Crystal record: ScCsTe2O8 (P-3m1)

This crystal was built from ScTlS2O8 (P-3m1) by replacing S by Se, then replacing Tl by Cs, then replacing Se by Te.

How was it computed?
VASP relaxed the cell in HSE06, with PBE PAW potentials (O, Sc_sv, Te_GW, Cs_sv), a 520 eV cutoff, Gaussian smearing of 0.02 eV, 25% exact exchange screened at 0.2 1/Å, and energies, forces and stresses corrected to twice the k-points along each axis by r2SCAN's change. A copy was also relaxed with r2SCAN (VASP) and the machine-learned potential MACE-MPA-0.

Computing times, on virtual CPUs of a shared Intel Xeon server
Method | k-points | One run
HSE06 (VASP) | 3×3×2 | 6 min on 8 CPUs
r2SCAN (VASP) | 6×6×3 | 5 min on 1 CPU
SCAN (VASP) | 6×6×3 | 10 min on 1 CPU
PBEsol0 (VASP) | 3×3×2 | 2.9 min on 12 CPUs
HSE06+BSE (VASP) | 5×5×3 | 15 min on 16 CPUs
MACE-MPA-0 | n/a | under 1 s on 1 CPU
One run is the wall time to compute the 12-atom cell from scratch, at fixed geometry with those k-points, plus any analysis of its bands, orbitals and charges, which differs between methods. Semilocal runs correct the energies, forces and stresses of HSE06 (VASP) for a coarse k-mesh, and a single run's time leaves them out. The time of a method with +BSE in its name includes its semilocal bands and screening, but not the run whose gap it borrows.

A machine-learned potential finds that this structure, once disturbed, distorts and gains at least 18 meV per atom. Spin-orbit coupling is left out of the properties listed below, though the crystal holds Te. The HSE06 k-mesh is coarse, which can put its gap about 0.05 eV off.

What does the calculation predict?
Property | HSE06 | r2SCAN | MACE-MPA-0
Band gap (eV) | 4.77 | 3.36 | n/a
Formation energy (eV/atom) | −1.619 | −1.715 | n/a
Volume per atom (Å³) | 21.24 | 20.39 | 22.09
Harmonic-mean electron mass (m_e) | 0.571 | 0.585 | n/a

In HSE06 the valence edge is mainly O p. Excitons were added by the Bethe-Salpeter equation (HSE06+BSE, in VASP), on PBEsol bands moved rigidly to the gap of HSE06. In tests, such excitons' binding energies lay up to 35% above those of published calculations. The ions are held still. In a polar crystal their screening weakens the real binding, at times severalfold if it is well under 1 eV. The equation's k-mesh and limited bands can put its refractive index 5% off, or 10% near the absorption edge. HSE06's gap is often 1 to 3 eV too narrow in a wide-gap crystal, and about 1 eV in a thin film, which puts the excitons too low by as much, and an index up to 15% too high. In HSE06+BSE, the lowest direct exciton's binding energy is 2.16 eV, the lowest bright exciton's energy is 2.64 eV and the mean refractive index at 589 nm is 1.82. The binding energy counts from the smallest direct gap, and that exciton is bright.

What is known of its stability?
At 0 K, MACE-MPA-0 finds it unstable, with imaginary vibration at the zone centre (down to 69i cm⁻¹).

Where are the atoms?
{"space_group": "P-3m1 (No. 164)", "abc_angstrom": [5.814, 5.814, 8.705], "angles": [90, 90, 120], "sites": [["O", "2d", 0.3333, 0.6667, 0.0803], ["O", "6i", 0.1648, 0.3297, 0.3552], ["Te", "2d", 0.3333, 0.6667, 0.2853], ["Sc", "1b", 0, 0, 0.5], ["Cs", "1a", 0, 0, 0]]}